Crystal record: RbNaAuBi (Ama2)

RbNaAuBi was modelled from RbKAuBi (Ama2) by replacing K by Na.

Method
Our DFT code relaxed the cell in r2SCAN, with our DFT code's soft PAW datasets, plane waves to 500 eV, Gaussian smearing of 0.02 eV. A copy was also relaxed with the hybrid HSE06 (our DFT code) and PBEsol (our DFT code).

Computing times, on virtual CPUs of a shared AMD EPYC server
Method | k-points | One run
r2SCAN (our DFT code) | 4×4×4 | 69 s on 1 CPU
PBEsol (our DFT code) | 4×4×4 | 35 s on 1 CPU
r2SCAN+D3(BJ)-ATM (our DFT code) | 4×4×4 | 37 s on 1 CPU
DD-r2SCANH (our DFT code) | 2×2×2 | 45 s on 1 CPU
HSE06 (our DFT code) | 3×3×3 | 72 s on 1 CPU
One run is the wall time to compute the 8-atom cell from scratch, at fixed geometry with those k-points, plus any analysis of its bands, orbitals and charges, which differs between methods. One run of DD-r2SCANH (our DFT code) leaves out the run for its permittivity. Semilocal runs correct the energies, forces and stresses of HSE06 (our DFT code) for a coarse k-mesh, and a single run's time leaves them out.

Spin-orbit coupling is left out of the properties listed below, though the crystal holds Bi. The HSE06 k-mesh is coarse, which can put its gap about 0.05 eV off.

Structure
{"space_group": "Ama2 (No. 40)", "abc_angstrom": [6.748, 7.603, 10.603], "angles": [90, 90, 90], "sites": [["Na", "4b", 0.25, 0.3035, 0.1688], ["Rb", "4b", 0.75, 0.1999, 0.0044], ["Au", "4a", 0, 0, 0.3029], ["Bi", "4b", 0.25, 0.2189, 0.8381]]}

Properties
Property | Method and value
Band gap (eV) | r2SCAN gives 0.94, HSE06 gives 1.13, PBEsol gives 0.66
Formation energy (eV/atom) | r2SCAN gives −0.438, HSE06 gives −0.394, PBEsol gives −0.320
Volume per atom (Å³) | r2SCAN gives 34.00, HSE06 gives 34.37, PBEsol gives 32.74
Bulk modulus (GPa) | HSE06 gives 17, PBEsol gives 18
Harmonic-mean electron mass (m_e) | PBEsol gives 0.306
Shear modulus (GPa) | HSE06 gives 4, PBEsol gives 6

In r2SCAN the gap is nearly direct; the valence edge is mainly Bi p; the conduction edge is mainly Na s and Rb s. In Quantum ESPRESSO, PBEsol gives a harmonic-mean electron mass of 0.271 m_e (while in our DFT code it gives 0.306 m_e).

Stability
At 0 K, r2SCAN finds no imaginary vibration at the zone centre, though PBEsol finds a vibration that is very soft or unstable.